Crystal record: Hf2MnVPt4 (Cmmm)

Hf2MnVPt4 was derived from TaMnPt2 (I4/mmm) by replacing 50% of the Mn by V in an ordered pattern, then replacing Ta by Mo, then replacing Mo by Hf.

How was it computed?
We optimised the atoms and lattice with plane-wave r2SCAN in our DFT code, keeping the symmetry. For comparison we relaxed it with the hybrid HSE06 (our DFT code).

Computing times, on virtual CPUs of a shared AMD EPYC server
Method | k-points | One run
r2SCAN (our DFT code) | 9×9×8 | 3.8 min on 2 CPUs
r2SCAN+rVV10 (our DFT code) | 9×9×8 | 2.8 min on 2 CPUs
HSE06 (our DFT code) | 7×7×7 | 88 s on 16 CPUs
PBEsol+DMFT (w2dynamics) | 8×8×6 | not given
One run is the wall time to compute the 8-atom cell from scratch, at fixed geometry with those k-points, plus any analysis of its bands, orbitals and charges, which differs between methods. DMFT's k-points and times are for primitive cells, which can have fewer atoms, and one run covers its bands and all the iterations of its loop.

r2SCAN tends to overstate a metal's moments. The formation energy's elemental references include antiferromagnetic fcc Mn. HSE06 tends to make a metal's bands too wide and its moments too large, so a GGA is often nearer to measurement. The density of states is a broadened average over interpolated bands, and can be 20% or more from the value at the Fermi level itself. Bulk Hf2MnVPt4 was computed with parallel spins. At its relaxed geometry under PBEsol, the lower of two antiparallel starts ends within 15 meV per magnetic atom, so the true order is left open. That test may not hold for r2SCAN, which finds much larger moments.

Where are the atoms?
data_Hf2MnVPt4
_symmetry_space_group_name_H-M 'Cmmm'
_symmetry_Int_Tables_number 65
_cell_length_a 5.785
_cell_length_b 7.801
_cell_length_c 5.753
_cell_angle_alpha 90
_cell_angle_beta 90
_cell_angle_gamma 90
loop_
_atom_site_label
_atom_site_fract_x
_atom_site_fract_y
_atom_site_fract_z
V1 0 0.5 0
Mn1 0 0 0.5
Hf1 0 0 0
Hf2 0 0.5 0.5
Pt1 0.25 0.25 0.2483

What is known of its stability?
At 0 K, r2SCAN finds no imaginary vibration at the zone centre, though HSE06 finds it unstable, with imaginary vibration at the zone centre (down to 110i cm⁻¹).

What does the calculation predict?
Property | Method and value
Formation energy (eV/atom) | r2SCAN gives −0.891, HSE06 gives −1.014
Spin moment per atom (μB) | r2SCAN gives 0.84, HSE06 gives 0.92
Volume per atom (Å³) | r2SCAN gives 16.23, HSE06 gives 16.39
Density of states at E_F (states/eV per atom) | r2SCAN gives 0.52, HSE06 gives 0.35

It has no band gap in r2SCAN, and the states at the Fermi level are mainly V d, Hf d and Pt d. It has none in HSE06 either. Local-orbital LDA in the program SIESTA disagrees on the density of states at E_F, giving 0.94 states/eV per atom. AM05 in the program VASP disagrees on the density of states at E_F, giving 0.93 states/eV per atom. Dynamical mean-field theory (PBEsol+DMFT in w2dynamics; U = 6 eV and J = 0.76 eV on Mn d; U = 4.9 eV and J = 0.64 eV on V d) describes the paramagnet at 600 K. Such results depend on U and J. The paramagnet is a bad metal, in which d electrons of V and Mn scatter too strongly to form quasiparticles, so it has no mass enhancement. It has unscreened d moments of up to 3.6 μB.